Crystal record: AgCu3Ni2Sn2 (Pm)

The starting structure is that of Ni3Sn (P6_3/mmc), with 1/2 of the Ni replaced by Cu and 1/6 of the Ni replaced by Ag in one ordered arrangement.

Method
PBEsol: plane-wave DFT, gave the structure
SevenNet-l3i5: machine-learned potential, relaxed for itself
r2SCAN: meta-GGA DFT, relaxed for itself

Computing times, on virtual CPUs of a shared Intel Xeon (Granite Rapids) server
Method | k-points | One run
PBEsol | 8×8×7 | 3.9 min on 2 CPUs
r2SCAN | 8×8×7 | 2 min on 4 CPUs
SevenNet-l3i5 | n/a | under 1 s on 1 CPU
One run is the wall time to compute the 8-atom cell from scratch, at fixed geometry with those k-points, plus any analysis of its bands, orbitals and charges, which differs between methods.

The density of states is a broadened average over interpolated bands, and can be 20% or more from the value at the Fermi level itself. The properties listed below are for a state with no moment on Ni.

Structure
The crystal is monoclinic (Pm). Its primitive cell in extended XYZ format, in Å:
8
Lattice="5.354 0 -0.0001 0 4.3215 0 -2.53 0 4.8452" pbc="T T T"
Ni 0.069 0 1.669
Ni 2.825 2.161 3.213
Cu 1.495 0 4.068
Cu 1.339 2.161 0.694
Cu -1.334 0 4.153
Ag 4.119 2.161 0.707
Sn 0.113 2.161 3.16
Sn 2.669 0 1.714

Properties
Formation energy (eV/atom): PBEsol gives −0.039, SevenNet-l3i5 gives −0.030, r2SCAN gives 0.036
Volume per atom (Å³): PBEsol gives 14.01, SevenNet-l3i5 gives 14.68, r2SCAN gives 14.24
Bulk modulus (GPa): SevenNet-l3i5 gives 118
Density of states at E_F (states/eV per atom): PBEsol gives 0.43, r2SCAN gives 0.41

It has no band gap in PBEsol.

Stability
At 0 K, SevenNet-l3i5 finds no imaginary vibration in a supercell of 64 atoms.